Relaxed structures: ZrTiAs2

In ZrTiAs2, every Ti atom was replaced by V or Nb. Each began in the structure of ZrTiAs2, and the atoms and the lattice relaxed within its symmetry.

ZrTiAs2 (P63mc), relaxed in r2SCAN+D3(BJ):
{"group": "P6_3mc", "cell": {"a": 3.717, "c": 12.4}, "sites": [["As", "2a", 0, 0, 0.3731], ["As", "2b", "1/3", "2/3", 0.6397], ["Ti", "2b", "1/3", "2/3", 0.2661], ["Zr", "2b", "1/3", "2/3", 0.0002]]}

ZrTiAs2 (P63mc), relaxed in HSE06:
{"group": "P6_3mc", "cell": {"a": 3.713, "c": 12.411}, "sites": [["As", "2a", 0, 0, 0.3726], ["As", "2b", "1/3", "2/3", 0.6403], ["Ti", "2b", "1/3", "2/3", 0.2665], ["Zr", "2b", "1/3", "2/3", 0.9996]]}

ZrVAs2 (P63mc), spin-polarized, not the ground state, unstable to distortion according to a learned potential, relaxed in PBEsol:
{"group": "P6_3mc", "cell": {"a": 3.7, "c": 11.867}, "sites": [["As", "2a", 0, 0, 0.3667], ["As", "2b", "1/3", "2/3", 0.6442], ["V", "2b", "1/3", "2/3", 0.269], ["Zr", "2b", "1/3", "2/3", 0.9992]]}

ZrVAs2 (P63mc), spin-polarized, not the ground state, unstable to distortion according to a learned potential, relaxed in r2SCAN+D3(BJ):
{"group": "P6_3mc", "cell": {"a": 3.793, "c": 11.917}, "sites": [["As", "2a", 0, 0, 0.3691], ["As", "2b", "1/3", "2/3", 0.6413], ["V", "2b", "1/3", "2/3", 0.2663], ["Zr", "2b", "1/3", "2/3", 0.0024]]}

ZrVAs2 (P63mc), spin-polarized, not the ground state, unstable to distortion according to a learned potential, relaxed in HSE06:
{"group": "P6_3mc", "cell": {"a": 3.843, "c": 11.941}, "sites": [["As", "2a", 0, 0, 0.3718], ["As", "2b", "1/3", "2/3", 0.6397], ["V", "2b", "1/3", "2/3", 0.265], ["Zr", "2b", "1/3", "2/3", 0.0026]]}

ZrNbAs2 (P63mc), unstable to distortion according to a learned potential, relaxed in PBEsol:
{"group": "P6_3mc", "cell": {"a": 3.748, "c": 12.336}, "sites": [["As", "2a", 0, 0, 0.3772], ["As", "2b", "1/3", "2/3", 0.6365], ["Nb", "2b", "1/3", "2/3", 0.2676], ["Zr", "2b", "1/3", "2/3", 0.9978]]}

ZrNbAs2 (P63mc), unstable to distortion according to a learned potential, relaxed in r2SCAN+D3(BJ):
{"group": "P6_3mc", "cell": {"a": 3.769, "c": 12.35}, "sites": [["As", "2a", 0, 0, 0.3772], ["As", "2b", "1/3", "2/3", 0.6362], ["Nb", "2b", "1/3", "2/3", 0.2678], ["Zr", "2b", "1/3", "2/3", 0.9979]]}

ZrNbAs2 (P63mc), unstable to distortion according to a learned potential, relaxed in HSE06:
{"group": "P6_3mc", "cell": {"a": 3.771, "c": 12.32}, "sites": [["As", "2a", 0, 0, 0.377], ["As", "2b", "1/3", "2/3", 0.6368], ["Nb", "2b", "1/3", "2/3", 0.2688], ["Zr", "2b", "1/3", "2/3", 0.9966]]}

ZrVAs2 (P63mc), held on the lattice of ZrTiAs2, spin-polarized, relaxed in r2SCAN:
{"group": "P6_3mc", "cell": {"a": 3.741, "c": 12.458}, "sites": [["As", "2a", 0, 0, 0.3704], ["As", "2b", "1/3", "2/3", 0.64], ["V", "2b", "1/3", "2/3", 0.265], ["Zr", "2b", "1/3", "2/3", 0.0037]]}

ZrVAs2 (P63mc), held on the lattice of ZrTiAs2, spin-polarized, relaxed in PBEsol:
{"group": "P6_3mc", "cell": {"a": 3.695, "c": 12.381}, "sites": [["As", "2a", 0, 0, 0.3674], ["As", "2b", "1/3", "2/3", 0.643], ["V", "2b", "1/3", "2/3", 0.268], ["Zr", "2b", "1/3", "2/3", 0.0007]]}

ZrVAs2 (P63mc), held on the lattice of ZrTiAs2, spin-polarized, relaxed in r2SCAN+D3(BJ):
{"group": "P6_3mc", "cell": {"a": 3.718, "c": 12.398}, "sites": [["As", "2a", 0, 0, 0.37], ["As", "2b", "1/3", "2/3", 0.6405], ["V", "2b", "1/3", "2/3", 0.265], ["Zr", "2b", "1/3", "2/3", 0.0036]]}

ZrVAs2 (P63mc), held on the lattice of ZrTiAs2, spin-polarized, relaxed in HSE06:
{"group": "P6_3mc", "cell": {"a": 3.714, "c": 12.407}, "sites": [["As", "2a", 0, 0, 0.3724], ["As", "2b", "1/3", "2/3", 0.6392], ["V", "2b", "1/3", "2/3", 0.2638], ["Zr", "2b", "1/3", "2/3", 0.0038]]}
